Relaxed structures: Mg3Zn2S3Se2

A uniaxial stress strained Mg3Zn2S3Se2 along [1-100]. Positive strain is tensile. Indices refer to the conventional cell of the ordered crystal (R3m). The atoms and the rest of the lattice relaxed, so that the only stress is the imposed one.

Mg3Zn2S3Se2 (R3m), -0.75% uniaxial strain along [1-100], relaxed in PBEsol:
{"group": "Cm", "cell": {"a": 6.868, "b": 4.009, "c": 16.464, "beta": 97.69}, "sites": [["Mg", "2a", 0.0009, 0, 0.0038], ["Mg", "2a", 0.1004, 0.5, 0.8036], ["Mg", "2a", 0.3007, 0.5, 0.4039], ["S", "2a", 0.1512, 0, 0.4523], ["S", "2a", 0.3514, 0, 0.0525], ["S", "2a", 0.4514, 0.5, 0.8535], ["Se", "2a", 0.0489, 0.5, 0.6456], ["Se", "2a", 0.2491, 0.5, 0.2457], ["Zn", "2a", 0.1978, 0, 0.5945], ["Zn", "2a", 0.398, 0, 0.1946]]}

Mg3Zn2S3Se2 (R3m), -0.75% uniaxial strain along [1-100], relaxed in r2SCAN:
{"group": "Cm", "cell": {"a": 6.892, "b": 4.023, "c": 16.518, "beta": 97.69}, "sites": [["Mg", "2a", 0.0008, 0, 0.0035], ["Mg", "2a", 0.1006, 0.5, 0.8039], ["Mg", "2a", 0.3007, 0.5, 0.4039], ["S", "2a", 0.1511, 0, 0.4519], ["S", "2a", 0.3512, 0, 0.0518], ["S", "2a", 0.4514, 0.5, 0.8534], ["Se", "2a", 0.0491, 0.5, 0.6462], ["Se", "2a", 0.2492, 0.5, 0.2461], ["Zn", "2a", 0.1978, 0, 0.5946], ["Zn", "2a", 0.398, 0, 0.1945]]}

Mg3Zn2S3Se2 (R3m), -1.5% uniaxial strain along [1-100], relaxed in PBEsol:
{"group": "Cm", "cell": {"a": 6.817, "b": 4.024, "c": 16.473, "beta": 97.3}, "sites": [["Mg", "2a", 0.1999, 0, 0.5963], ["Mg", "2a", 0.4004, 0, 0.1966], ["Mg", "2a", 0.4996, 0.5, 0.9963], ["S", "2a", 0.0483, 0, 0.1464], ["S", "2a", 0.1478, 0.5, 0.9474], ["S", "2a", 0.3482, 0.5, 0.5475], ["Se", "2a", 0.2503, 0, 0.7541], ["Se", "2a", 0.4506, 0, 0.3543], ["Zn", "2a", 0.1023, 0.5, 0.8055], ["Zn", "2a", 0.3026, 0.5, 0.4056]]}

Mg3Zn2S3Se2 (R3m), -1.5% uniaxial strain along [1-100], relaxed in r2SCAN:
{"group": "Cm", "cell": {"a": 6.84, "b": 4.037, "c": 16.525, "beta": 97.3}, "sites": [["Mg", "2a", 0.0004, 0, 0.0034], ["Mg", "2a", 0.0999, 0.5, 0.8037], ["Mg", "2a", 0.3002, 0.5, 0.4038], ["S", "2a", 0.1516, 0, 0.4521], ["S", "2a", 0.3519, 0, 0.052], ["S", "2a", 0.4517, 0.5, 0.8536], ["Se", "2a", 0.0495, 0.5, 0.6463], ["Se", "2a", 0.2498, 0.5, 0.2462], ["Zn", "2a", 0.1974, 0, 0.5945], ["Zn", "2a", 0.3977, 0, 0.1944]]}

Mg3Zn2S3Se2 (R3m), -2.25% uniaxial strain along [1-100], relaxed in PBEsol:
{"group": "Cm", "cell": {"a": 6.765, "b": 4.039, "c": 16.479, "beta": 96.9}, "sites": [["Mg", "2a", 0, 0, 0.0036], ["Mg", "2a", 0.0988, 0.5, 0.8033], ["Mg", "2a", 0.2995, 0.5, 0.4036], ["S", "2a", 0.1524, 0, 0.4526], ["S", "2a", 0.3529, 0, 0.0528], ["S", "2a", 0.452, 0.5, 0.8538], ["Se", "2a", 0.0498, 0.5, 0.6458], ["Se", "2a", 0.2503, 0.5, 0.246], ["Zn", "2a", 0.1969, 0, 0.5943], ["Zn", "2a", 0.3974, 0, 0.1944]]}

Mg3Zn2S3Se2 (R3m), -2.25% uniaxial strain along [1-100], relaxed in r2SCAN:
{"group": "Cm", "cell": {"a": 6.788, "b": 4.052, "c": 16.529, "beta": 96.89}, "sites": [["Mg", "2a", 0.0991, 0.5, 0.8036], ["Mg", "2a", 0.2996, 0.5, 0.4036], ["Mg", "2a", 0.5, 0.5, 0.0033], ["S", "2a", 0.1521, 0, 0.4522], ["S", "2a", 0.3526, 0, 0.0521], ["S", "2a", 0.452, 0.5, 0.8537], ["Se", "2a", 0.0498, 0.5, 0.6464], ["Se", "2a", 0.2504, 0.5, 0.2463], ["Zn", "2a", 0.1969, 0, 0.5944], ["Zn", "2a", 0.3974, 0, 0.1943]]}

Mg3Zn2S3Se2 (R3m), -2.25% uniaxial strain along [1-100], other dimensions held, relaxed in PBEsol:
{"group": "Cm", "cell": {"a": 6.765, "b": 3.995, "c": 16.447, "beta": 97.88}, "sites": [["Mg", "2a", 0.0012, 0, 0.9966], ["Mg", "2a", 0.2017, 0, 0.5966], ["Mg", "2a", 0.4016, 0, 0.1968], ["S", "2a", 0.0481, 0, 0.1462], ["S", "2a", 0.1482, 0.5, 0.9472], ["S", "2a", 0.3486, 0.5, 0.5474], ["Se", "2a", 0.2483, 0, 0.7539], ["Se", "2a", 0.4486, 0, 0.354], ["Zn", "2a", 0.1017, 0.5, 0.8056], ["Zn", "2a", 0.302, 0.5, 0.4057]]}

Mg3Zn2S3Se2 (R3m), -2.25% uniaxial strain along [1-100], other dimensions held, relaxed in r2SCAN:
{"group": "Cm", "cell": {"a": 6.788, "b": 4.009, "c": 16.501, "beta": 97.88}, "sites": [["Mg", "2a", 0.0011, 0, 0.9968], ["Mg", "2a", 0.2013, 0, 0.5965], ["Mg", "2a", 0.4013, 0, 0.1965], ["S", "2a", 0.0481, 0, 0.1463], ["S", "2a", 0.1483, 0.5, 0.9479], ["S", "2a", 0.3486, 0.5, 0.5478], ["Se", "2a", 0.2485, 0, 0.7535], ["Se", "2a", 0.4487, 0, 0.3534], ["Zn", "2a", 0.102, 0.5, 0.8057], ["Zn", "2a", 0.3022, 0.5, 0.4056]]}
